Crystal record: SrCaLu4O8 (Amm2)

This crystal was built from SrY2O4 (Cmcm) by replacing 50% of the Sr by Ca in an ordered pattern, then replacing Y by Lu.

Method
Structure relaxed by r2SCAN in the program VASP. Also run on that structure: the hybrid HSE06 (VASP). Relaxed separately: PBEsol (VASP) and the machine-learned potential SevenNet-l3i5.

Computing times, on virtual CPUs of a shared Intel Xeon server
Method | k-points | One run
r2SCAN (VASP) | 7×7×2 | 5.1 min on 8 CPUs
PBEsol (VASP) | 7×7×2 | 3.2 min on 6 CPUs
mBJ (VASP) | 7×7×2 | 7.1 min on 6 CPUs
MS-PBEl (VASP) | 7×7×2 | 5.4 min on 6 CPUs
HSE06 (VASP) | 4×4×1 | 14 min on 16 CPUs
HSE06+BSE (VASP) | 7×7×2 | 55 min on 16 CPUs
SevenNet-l3i5 | n/a | under 1 s on 1 CPU
One run is the wall time to compute the 14-atom cell from scratch, at fixed geometry with those k-points, plus any analysis of its bands, orbitals and charges, which differs between methods. The time of a method with +BSE in its name includes its semilocal bands and screening, but not the run whose gap it borrows.

Structure
The crystal is orthorhombic (Amm2). Its primitive cell in extended XYZ format, in Å:
14
Lattice="0 1.636 -5.4257 0 1.636 5.4257 10.8924 0 0" pbc="T T T"
O 0.015 1.636 5.406
O 5.431 1.636 5.406
O 2.723 1.636 -0.403
O 8.169 1.636 0.566
O 6.589 1.636 -2.556
O 4.19 1.636 2.53
O 1.256 1.636 2.53
O 9.75 1.636 -2.556
Ca 2.723 1.636 -4.209
Sr 8.169 1.636 4.183
Lu 0.834 1.636 -1.452
Lu 10.14 1.636 1.429
Lu 6.199 1.636 1.429
Lu 4.612 1.636 -1.452

Sr has 6 O at 2.44 to 2.63 Å; Ca has 6 O at 2.30 to 2.56 Å; Lu has 6 O at 2.15 to 2.32 Å.

Stability
At 0 K, SevenNet-l3i5 finds no imaginary vibration in a supercell of 56 atoms.

Properties
Property | r2SCAN | HSE06 | PBEsol | SevenNet-l3i5
Band gap (eV) | 3.46 | 4.73 | 2.83 | n/a
Formation energy (eV/atom) | −3.649 | n/a | −3.415 | −3.421
Volume per atom (Å³) | 13.81 | n/a | 13.57 | 13.86
Bulk modulus (GPa) | n/a | n/a | n/a | 125
Harmonic-mean electron mass (m_e) | 0.666 | n/a | 0.657 | n/a
Harmonic-mean hole mass (m_e) | 1.43 | n/a | 1.35 | n/a

In r2SCAN the gap is indirect; the valence edge is mainly O p and Lu f; the conduction edge is mainly Lu d. Excitons were added by the Bethe-Salpeter equation (HSE06+BSE, in VASP), on PBEsol bands moved rigidly to the gap of HSE06. The equation's k-mesh and limited bands can put its refractive index 5% off, or 10% near the absorption edge. HSE06's gap is often 1 to 3 eV too narrow in a wide-gap crystal, and about 1 eV in a thin film, which puts the excitons too low by as much, and an index up to 15% too high. In HSE06+BSE, the mean refractive index at 589 nm is 2.07.